NbTiPd2Cu2Al2 (P-4m2)

This crystal was built from HfTiPd2Cu2Al2 (P-4m2) by replacing Hf by Nb.

We optimised the atoms and lattice with plane-wave r2SCAN in our DFT code, keeping the symmetry. For comparison we relaxed it with PBEsol (our DFT code).

Computing times, on virtual CPUs of a shared AMD EPYC server
Method | k-points | One run
r2SCAN (our DFT code) | 8×8×6 | 71 s on 1 CPU
PBEsol (our DFT code) | 8×8×6 | 42 s on 1 CPU
SCAN (VASP) | 8×8×6 | not given
MS-PBEl (VASP) | 8×8×6 | not given
HSE06 (our DFT code) | 7×7×5 | 75 s on 4 CPUs
One run is the wall time to compute the 8-atom cell from scratch, at fixed geometry with those k-points, plus any analysis of its bands, orbitals and charges, which differs between methods.

The resistivity is only the part that phonons cause in a perfect, ordered crystal, by the Boltzmann equation with harmonic phonons and no thermal expansion. In tests, half of 74 compounds measured 1.1 to 2 times r2SCAN's value, or 1.2 to 2.1 times PBEsol's, in part from their defects. A quarter measured more, carbides often several times as much, and a few about a third less than was computed. The mean over directions is the inverse of the mean conductivity, and is near a polycrystal's value.

data_NbTiPd2Cu2Al2
_symmetry_space_group_name_H-M 'P-4m2'
_symmetry_Int_Tables_number 115
_cell_length_a 4.291
_cell_length_b 4.291
_cell_length_c 6.32
_cell_angle_alpha 90
_cell_angle_beta 90
_cell_angle_gamma 90
loop_
_atom_site_label
_atom_site_fract_x
_atom_site_fract_y
_atom_site_fract_z
Al1 0.5 0.5 0
Al2 0 0 0.5
Ti1 0.5 0.5 0.5
Cu1 0.5 0 0.2579
Pd1 0 0.5 0.2595
Nb1 0 0 0

Method | Formation energy (eV/atom) | Volume per atom (Å³) | Resistivity from phonons at 300 K (mean over directions), in μΩ cm | Bulk modulus (GPa)
r2SCAN | −0.462 | 14.54 | 44.8 | n/a
PBEsol | −0.451 | 14.34 | 47.4 | 170

It has no band gap in r2SCAN. It has none in HSE06 either.

At 0 K, r2SCAN finds no imaginary vibration in a supercell of 144 atoms, though the machine-learned potential PET-MAD-S 1.6 finds a vibration that is very soft or unstable.